Relaxed structures: Cu2HgSiSeS2Te

In Cu2HgSiSeS2Te, every Si atom was replaced by Ge or Sn. Each began in the structure of Cu2HgSiSeS2Te, and the atoms and the lattice relaxed within its symmetry.

Cu2HgSiSeS2Te (Cm), relaxed in r2SCAN (our DFT code):
{"group": "Cm", "cell": {"a": 8.146, "b": 8.091, "c": 6.683, "beta": 126.31}, "sites": [["Cu", "4b", 0.489, 0.2612, 0.9781], ["Hg", "2a", 0.4982, 0, 0.5093], ["S", "4b", 0.1447, 0.216, 0.7809], ["Se", "2a", 0.1007, 0, 0.2561], ["Si", "2a", 0.0344, 0, 0.5472], ["Te", "2a", 0.1529, 0.5, 0.2426]]}

Cu2HgSiSeS2Te (Cm), relaxed in BEEF-vdW (VASP):
{"group": "Cm", "cell": {"a": 8.318, "b": 8.324, "c": 6.768, "beta": 126.57}, "sites": [["Cu", "4b", 0.4896, 0.2601, 0.9798], ["Hg", "2a", 0.4926, 0, 0.4971], ["S", "4b", 0.1448, 0.2126, 0.7809], ["Se", "2a", 0.0967, 0, 0.2573], ["Si", "2a", 0.0379, 0, 0.5547], ["Te", "2a", 0.1579, 0.5, 0.2428]]}

Cu2HgGeSeS2Te (Cm), relaxed in PBEsol (our DFT code):
{"group": "Cm", "cell": {"a": 8.073, "b": 8.033, "c": 6.769, "beta": 125.77}, "sites": [["Cu", "4b", 0.4873, 0.2636, 0.9774], ["Ge", "2a", 0.0277, 0, 0.533], ["Hg", "2a", 0.0128, 0.5, 0.5315], ["S", "4b", 0.1466, 0.2265, 0.7895], ["Se", "2a", 0.1101, 0, 0.2446], ["Te", "2a", 0.1354, 0.5, 0.2302]]}

Cu2HgGeSeS2Te (Cm), relaxed in BEEF-vdW (VASP):
{"group": "Cm", "cell": {"a": 8.347, "b": 8.312, "c": 6.929, "beta": 126.12}, "sites": [["Cu", "4b", 0.4887, 0.262, 0.9788], ["Ge", "2a", 0.0305, 0, 0.5404], ["Hg", "2a", 0.0053, 0.5, 0.5173], ["S", "4b", 0.1466, 0.2225, 0.7879], ["Se", "2a", 0.1056, 0, 0.2485], ["Te", "2a", 0.1419, 0.5, 0.2335]]}

Cu2HgGeSeS2Te (Cm), relaxed in HSE06 (our DFT code):
{"group": "Cm", "cell": {"a": 8.214, "b": 8.097, "c": 6.857, "beta": 125.97}, "sites": [["Cu", "4b", 0.4884, 0.2634, 0.9786], ["Ge", "2a", 0.0282, 0, 0.5363], ["Hg", "2a", 0.0076, 0.5, 0.5206], ["S", "4b", 0.1431, 0.2234, 0.7814], ["Se", "2a", 0.112, 0, 0.2576], ["Te", "2a", 0.1431, 0.5, 0.2387]]}

Cu2HgSnSeS2Te (Cm), relaxed in PBEsol (our DFT code):
{"group": "Cm", "cell": {"a": 8.138, "b": 8.153, "c": 6.975, "beta": 125.15}, "sites": [["Cu", "4b", 0.4898, 0.2631, 0.9801], ["Hg", "2a", 0.0152, 0.5, 0.5367], ["S", "4b", 0.1505, 0.2407, 0.7983], ["Se", "2a", 0.1165, 0, 0.2302], ["Sn", "2a", 0.0264, 0, 0.5289], ["Te", "2a", 0.1153, 0.5, 0.2205]]}

Cu2HgSnSeS2Te (Cm), relaxed in BEEF-vdW (VASP):
{"group": "Cm", "cell": {"a": 8.417, "b": 8.405, "c": 7.156, "beta": 125.4}, "sites": [["Cu", "4b", 0.4906, 0.2624, 0.9808], ["Hg", "2a", 0.0116, 0.5, 0.5286], ["S", "4b", 0.1499, 0.2367, 0.796], ["Se", "2a", 0.1135, 0, 0.2353], ["Sn", "2a", 0.0268, 0, 0.5325], ["Te", "2a", 0.1208, 0.5, 0.2233]]}

Cu2HgSnSeS2Te (Cm), relaxed in HSE06 (our DFT code):
{"group": "Cm", "cell": {"a": 8.312, "b": 8.218, "c": 7.053, "beta": 125.52}, "sites": [["Cu", "4b", 0.4905, 0.2632, 0.9805], ["Hg", "2a", 0.0127, 0.5, 0.5303], ["S", "4b", 0.1467, 0.237, 0.7893], ["Se", "2a", 0.1194, 0, 0.2447], ["Sn", "2a", 0.0247, 0, 0.5296], ["Te", "2a", 0.1225, 0.5, 0.2289]]}

Cu2HgGeSeS2Te (Cm), held on the lattice of Cu2HgSiSeS2Te, relaxed in r2SCAN (our DFT code):
{"group": "Cm", "cell": {"a": 8.146, "b": 8.091, "c": 6.683, "beta": 126.31}, "sites": [["Cu", "4b", 0.4872, 0.2627, 0.9772], ["Ge", "2a", 0.0284, 0, 0.5352], ["Hg", "2a", 0.0089, 0.5, 0.5276], ["S", "4b", 0.1473, 0.2239, 0.7884], ["Se", "2a", 0.1083, 0, 0.2462], ["Te", "2a", 0.1392, 0.5, 0.2331]]}

Cu2HgGeSeS2Te (Cm), held on the lattice of Cu2HgSiSeS2Te, relaxed in PBEsol (our DFT code):
{"group": "Cm", "cell": {"a": 8.05, "b": 7.987, "c": 6.648, "beta": 126.07}, "sites": [["Cu", "4b", 0.4854, 0.2638, 0.9762], ["Ge", "2a", 0.0277, 0, 0.5321], ["Hg", "2a", 0.014, 0.5, 0.534], ["S", "4b", 0.1472, 0.2263, 0.7909], ["Se", "2a", 0.1115, 0, 0.2438], ["Te", "2a", 0.1356, 0.5, 0.2292]]}

Cu2HgGeSeS2Te (Cm), held on the lattice of Cu2HgSiSeS2Te, relaxed in BEEF-vdW (VASP):
{"group": "Cm", "cell": {"a": 8.318, "b": 8.326, "c": 6.768, "beta": 126.58}, "sites": [["Cu", "4b", 0.4875, 0.262, 0.9789], ["Ge", "2a", 0.0305, 0, 0.54], ["Hg", "2a", 0.0065, 0.5, 0.5209], ["S", "4b", 0.1474, 0.2224, 0.7891], ["Se", "2a", 0.1058, 0, 0.2454], ["Te", "2a", 0.1412, 0.5, 0.231]]}

Cu2HgGeSeS2Te (Cm), held on the lattice of Cu2HgSiSeS2Te, relaxed in HSE06 (our DFT code):
{"group": "Cm", "cell": {"a": 8.175, "b": 8.067, "c": 6.754, "beta": 126.17}, "sites": [["Cu", "4b", 0.4871, 0.2639, 0.9781], ["Ge", "2a", 0.028, 0, 0.5352], ["Hg", "2a", 0.0095, 0.5, 0.5239], ["S", "4b", 0.1436, 0.2236, 0.7828], ["Se", "2a", 0.1127, 0, 0.2556], ["Te", "2a", 0.1422, 0.5, 0.2366]]}
